Relaxed structures: BP

The crystal structure of BP was changed from zinc blende to R-3m, WC type, wurtzite or NiAs type. The composition was held, and the atoms and the lattice relaxed within each structure's symmetry.

BP (R-3m), relaxed in LDA (GPAW):
{"group": "R-3m", "cell": {"a": 3.182, "c": 15.583}, "sites": [["B", "6c", 0, 0, 0.0563], ["P", "6c", 0, 0, 0.4296]]}

BP (R-3m), relaxed in TM (VASP):
{"group": "R-3m", "cell": {"a": 3.195, "c": 15.628}, "sites": [["B", "6c", 0, 0, 0.0564], ["P", "6c", 0, 0, 0.4299]]}

BP (R-3m), relaxed in MS2 (GPAW):
{"group": "R-3m", "cell": {"a": 3.206, "c": 15.686}, "sites": [["B", "6c", 0, 0, 0.0565], ["P", "6c", 0, 0, 0.43]]}

BP (R-3m), relaxed in WC (SIESTA):
{"group": "R-3m", "cell": {"a": 3.227, "c": 15.796}, "sites": [["B", "6c", 0, 0, 0.0566], ["P", "6c", 0, 0, 0.43]]}

BP (P-6m2), unstable to distortion according to a learned potential, relaxed in LDA (GPAW):
{"group": "P-6m2", "cell": {"a": 2.975, "c": 2.622}, "sites": [["B", "1a", 0, 0, 0], ["P", "1d", "1/3", "2/3", 0.5]]}

BP (P-6m2), unstable to distortion according to a learned potential, relaxed in TM (VASP):
{"group": "P-6m2", "cell": {"a": 2.969, "c": 2.617}, "sites": [["B", "1a", 0, 0, 0], ["P", "1d", "1/3", "2/3", 0.5]]}

BP (P-6m2), unstable to distortion according to a learned potential, relaxed in MS2 (GPAW):
{"group": "P-6m2", "cell": {"a": 3.008, "c": 2.603}, "sites": [["B", "1a", 0, 0, 0], ["P", "1d", "1/3", "2/3", 0.5]]}

BP (P-6m2), unstable to distortion according to a learned potential, relaxed in WC (SIESTA):
{"group": "P-6m2", "cell": {"a": 3.006, "c": 2.654}, "sites": [["B", "1a", 0, 0, 0], ["P", "1d", "1/3", "2/3", 0.5]]}

BP (P63mc), relaxed in WC (SIESTA):
{"group": "P6_3mc", "cell": {"a": 3.205, "c": 5.314}, "sites": [["B", "2b", "1/3", "2/3", 0.0001], ["P", "2b", "1/3", "2/3", 0.3741]]}

BP (P63/mmc), unstable to distortion according to a learned potential, relaxed in LDA (GPAW):
{"group": "P6_3/mmc", "cell": {"a": 3.035, "c": 4.997}, "sites": [["B", "2a", 0, 0, 0], ["P", "2c", "1/3", "2/3", 0.25]]}

BP (P63/mmc), unstable to distortion according to a learned potential, relaxed in TM (VASP):
{"group": "P6_3/mmc", "cell": {"a": 3.024, "c": 5.012}, "sites": [["B", "2a", 0, 0, 0], ["P", "2c", "1/3", "2/3", 0.25]]}

BP (P63/mmc), unstable to distortion according to a learned potential, relaxed in MS2 (GPAW):
{"group": "P6_3/mmc", "cell": {"a": 3.055, "c": 5.007}, "sites": [["B", "2a", 0, 0, 0], ["P", "2c", "1/3", "2/3", 0.25]]}

BP (P63/mmc), unstable to distortion according to a learned potential, relaxed in WC (SIESTA):
{"group": "P6_3/mmc", "cell": {"a": 3.07, "c": 5.043}, "sites": [["B", "2a", 0, 0, 0], ["P", "2c", "1/3", "2/3", 0.25]]}
